Crystal record: MoPtSe4 (C2/m)

MoPtSe4 was built from TiPtSe4 (C2/m; itself made from PtSe2 by substitution) by replacing Ti by Mo.

How was it computed?
The geometry is from r2SCAN+rVV10 (VASP, 450 eV cutoff) under symmetry constraints. Values from rev-vdW-DF2 (VASP) follow a separate relaxation.

Computing times, on virtual CPUs of a shared Intel Xeon server
Method | k-points | One run
r2SCAN+rVV10 (VASP) | 11×7×11 | 3.2 min on 6 CPUs
rev-vdW-DF2 (VASP) | 11×7×11 | 2.7 min on 2 CPUs
One run is the wall time to compute the 6-atom cell from scratch, at fixed geometry with those k-points, plus any analysis of its bands, orbitals and charges, which differs between methods.

A machine-learned potential finds that this structure, once disturbed, distorts and gains at least 102 meV per atom. The density of states is a broadened average over interpolated bands, and can be 20% or more from the value at the Fermi level itself.

Where are the atoms?
The crystal is monoclinic (C2/m). Its primitive cell in fractional coordinates:
a, b, c = 3.533, 6.495, 6.767 Å; α, β, γ = 60.12°, 105.13°, 90°
Mo 0.5 0.5 0
Se 0.872 0.4572 0.744
Se 0.128 0.5428 0.256
Se 0.3747 0.9563 0.7494
Se 0.6253 0.0437 0.2506
Pt 0 0 0

What does the calculation predict?
Property | Method and value
Formation energy (eV/atom) | r2SCAN+rVV10 gives −0.331, rev-vdW-DF2 gives −0.271
Volume per atom (Å³) | r2SCAN+rVV10 gives 21.40, rev-vdW-DF2 gives 21.11
Density of states at E_F (states/eV per atom) | r2SCAN+rVV10 gives 0.51, rev-vdW-DF2 gives 0.54

It has no band gap in r2SCAN+rVV10, and the states at the Fermi level are mainly Mo d and Se p. The tight-binding model GFN1-xTB disagrees on the density of states at E_F, giving 0.79 states/eV per atom.